Relaxed structures: Y3AgZn2

In Y3AgZn2, every Ag atom was replaced by Cu, Pd or Au. Each began in the structure of Y3AgZn2, and the atoms and the lattice relaxed within its symmetry.

Y3AgZn2 (P4/mmm), relaxed in AM05 (VASP):
{"group": "P4/mmm", "cell": {"a": 3.542, "c": 10.642}, "sites": [["Ag", "1d", 0.5, 0.5, 0.5], ["Y", "1a", 0, 0, 0], ["Y", "2g", 0, 0, 0.3272], ["Zn", "2h", 0.5, 0.5, 0.1614]]}

Y3AgZn2 (P4/mmm), relaxed in HSE06 (our DFT code):
{"group": "P4/mmm", "cell": {"a": 3.601, "c": 10.839}, "sites": [["Ag", "1d", 0.5, 0.5, 0.5], ["Y", "1a", 0, 0, 0], ["Y", "2g", 0, 0, 0.3275], ["Zn", "2h", 0.5, 0.5, 0.1609]]}

Y3AgZn2 (P4/mmm), relaxed in HISS (our DFT code):
{"group": "P4/mmm", "cell": {"a": 3.603, "c": 10.838}, "sites": [["Ag", "1d", 0.5, 0.5, 0.5], ["Y", "1a", 0, 0, 0], ["Y", "2g", 0, 0, 0.3271], ["Zn", "2h", 0.5, 0.5, 0.1607]]}

Y3CuZn2 (P4/mmm), relaxed in AM05 (VASP):
{"group": "P4/mmm", "cell": {"a": 3.487, "c": 10.521}, "sites": [["Cu", "1d", 0.5, 0.5, 0.5], ["Y", "1a", 0, 0, 0], ["Y", "2g", 0, 0, 0.3386], ["Zn", "2h", 0.5, 0.5, 0.1672]]}

Y3CuZn2 (P4/mmm), relaxed in r2SCAN+SOC (our DFT code):
{"group": "P4/mmm", "cell": {"a": 3.518, "c": 10.667}, "sites": [["Cu", "1d", 0.5, 0.5, 0.5], ["Y", "1a", 0, 0, 0], ["Y", "2g", 0, 0, 0.3394], ["Zn", "2h", 0.5, 0.5, 0.1673]]}

Y3CuZn2 (P4/mmm), relaxed in HSE06 (our DFT code):
{"group": "P4/mmm", "cell": {"a": 3.559, "c": 10.667}, "sites": [["Cu", "1d", 0.5, 0.5, 0.5], ["Y", "1a", 0, 0, 0], ["Y", "2g", 0, 0, 0.3386], ["Zn", "2h", 0.5, 0.5, 0.1658]]}

Y3CuZn2 (P4/mmm), relaxed in HISS (our DFT code):
{"group": "P4/mmm", "cell": {"a": 3.568, "c": 10.63}, "sites": [["Cu", "1d", 0.5, 0.5, 0.5], ["Y", "1a", 0, 0, 0], ["Y", "2g", 0, 0, 0.3387], ["Zn", "2h", 0.5, 0.5, 0.1657]]}

Y3PdZn2 (P4/mmm), relaxed in AM05 (VASP):
{"group": "P4/mmm", "cell": {"a": 3.516, "c": 10.425}, "sites": [["Pd", "1d", 0.5, 0.5, 0.5], ["Y", "1a", 0, 0, 0], ["Y", "2g", 0, 0, 0.3379], ["Zn", "2h", 0.5, 0.5, 0.1655]]}

Y3PdZn2 (P4/mmm), relaxed in HSE06 (our DFT code):
{"group": "P4/mmm", "cell": {"a": 3.563, "c": 10.658}, "sites": [["Pd", "1d", 0.5, 0.5, 0.5], ["Y", "1a", 0, 0, 0], ["Y", "2g", 0, 0, 0.3395], ["Zn", "2h", 0.5, 0.5, 0.1653]]}

Y3PdZn2 (P4/mmm), relaxed in HISS (our DFT code):
{"group": "P4/mmm", "cell": {"a": 3.561, "c": 10.684}, "sites": [["Pd", "1d", 0.5, 0.5, 0.5], ["Y", "1a", 0, 0, 0], ["Y", "2g", 0, 0, 0.3392], ["Zn", "2h", 0.5, 0.5, 0.1653]]}

Y3AuZn2 (P4/mmm), relaxed in AM05 (VASP):
{"group": "P4/mmm", "cell": {"a": 3.539, "c": 10.541}, "sites": [["Au", "1d", 0.5, 0.5, 0.5], ["Y", "1a", 0, 0, 0], ["Y", "2g", 0, 0, 0.3321], ["Zn", "2h", 0.5, 0.5, 0.1613]]}

Y3AuZn2 (P4/mmm), relaxed in r2SCAN+SOC (our DFT code):
{"group": "P4/mmm", "cell": {"a": 3.572, "c": 10.669}, "sites": [["Au", "1d", 0.5, 0.5, 0.5], ["Y", "1a", 0, 0, 0], ["Y", "2g", 0, 0, 0.3336], ["Zn", "2h", 0.5, 0.5, 0.1615]]}

Y3AuZn2 (P4/mmm), relaxed in HSE06 (our DFT code):
{"group": "P4/mmm", "cell": {"a": 3.587, "c": 10.758}, "sites": [["Au", "1d", 0.5, 0.5, 0.5], ["Y", "1a", 0, 0, 0], ["Y", "2g", 0, 0, 0.3333], ["Zn", "2h", 0.5, 0.5, 0.161]]}

Y3AuZn2 (P4/mmm), relaxed in HISS (our DFT code):
{"group": "P4/mmm", "cell": {"a": 3.587, "c": 10.755}, "sites": [["Au", "1d", 0.5, 0.5, 0.5], ["Y", "1a", 0, 0, 0], ["Y", "2g", 0, 0, 0.3332], ["Zn", "2h", 0.5, 0.5, 0.1608]]}
